Relaxed structures: PtPdNi2Si4

In PtPdNi2Si4, every Pd atom was replaced by Ge or Ru. Each began in the structure of PtPdNi2Si4, and the atoms and the lattice relaxed within its symmetry.

PtPdNi2Si4 (Pm), relaxed in PBE (VASP):
{"group": "Pm", "cell": {"a": 5.387, "b": 3.457, "c": 5.91, "beta": 90.41}, "sites": [["Ni", "1a", 0.5064, 0, 0.3101], ["Ni", "1b", 0.4937, 0.5, 0.6901], ["Pd", "1a", 0.0031, 0, 0.1968], ["Pt", "1b", 0.9979, 0.5, 0.803], ["Si", "1a", 0.2007, 0, 0.5789], ["Si", "1a", 0.6617, 0, 0.9196], ["Si", "1b", 0.3399, 0.5, 0.0807], ["Si", "1b", 0.7965, 0.5, 0.4207]]}

PtGeNi2Si4 (P2/m), relaxed in LDA (SIESTA):
{"group": "P2/m", "cell": {"a": 4.883, "b": 3.577, "c": 6.449, "beta": 91.59}, "sites": [["Ge", "1a", 0, 0, 0], ["Ni", "1d", 0.5, 0, 0], ["Ni", "1h", 0.5, 0.5, 0.5], ["Pt", "1f", 0, 0.5, 0.5], ["Si", "2m", 0.2927, 0, 0.3356], ["Si", "2n", 0.3177, 0.5, 0.8155]]}

PtRuNi2Si4 (Pm), relaxed in PBE (VASP):
{"group": "Pm", "cell": {"a": 5.45, "b": 3.195, "c": 6.175, "beta": 90.47}, "sites": [["Ni", "1a", 0.5066, 0, 0.3084], ["Ni", "1b", 0.4973, 0.5, 0.6944], ["Pt", "1b", 0.0004, 0.5, 0.7984], ["Ru", "1a", 0.0026, 0, 0.1972], ["Si", "1a", 0.1923, 0, 0.5563], ["Si", "1a", 0.6708, 0, 0.9362], ["Si", "1b", 0.3234, 0.5, 0.0755], ["Si", "1b", 0.8067, 0.5, 0.4335]]}

PtRuNi2Si4 (Pm), relaxed in LDA (SIESTA):
{"group": "Pm", "cell": {"a": 5.383, "b": 3.131, "c": 6.082, "beta": 90.58}, "sites": [["Ni", "1a", 0.5076, 0, 0.3091], ["Ni", "1b", 0.496, 0.5, 0.6935], ["Pt", "1b", 0.9996, 0.5, 0.7997], ["Ru", "1a", 0.0028, 0, 0.1964], ["Si", "1a", 0.1957, 0, 0.5561], ["Si", "1a", 0.6692, 0, 0.9345], ["Si", "1b", 0.3252, 0.5, 0.0768], ["Si", "1b", 0.8039, 0.5, 0.434]]}

PtGeNi2Si4 (Pm), held on the lattice of PtPdNi2Si4, relaxed in PBE (VASP):
{"group": "Pm", "cell": {"a": 5.387, "b": 3.457, "c": 5.91, "beta": 90.41}, "sites": [["Ge", "1a", 0.0169, 0, 0.2066], ["Ni", "1a", 0.493, 0, 0.3027], ["Ni", "1b", 0.4875, 0.5, 0.6859], ["Pt", "1b", 0.9868, 0.5, 0.8019], ["Si", "1a", 0.2129, 0, 0.6023], ["Si", "1a", 0.6529, 0, 0.9114], ["Si", "1b", 0.363, 0.5, 0.0673], ["Si", "1b", 0.7869, 0.5, 0.4219]]}

PtGeNi2Si4 (Pm), held on the lattice of PtPdNi2Si4, relaxed in LDA (SIESTA):
{"group": "Pm", "cell": {"a": 5.296, "b": 3.416, "c": 5.782, "beta": 90.42}, "sites": [["Ge", "1a", 0.0197, 0, 0.2048], ["Ni", "1a", 0.493, 0, 0.3034], ["Ni", "1b", 0.4862, 0.5, 0.6855], ["Pt", "1b", 0.985, 0.5, 0.805], ["Si", "1a", 0.2143, 0, 0.6032], ["Si", "1a", 0.6516, 0, 0.9088], ["Si", "1b", 0.366, 0.5, 0.0704], ["Si", "1b", 0.7841, 0.5, 0.4189]]}
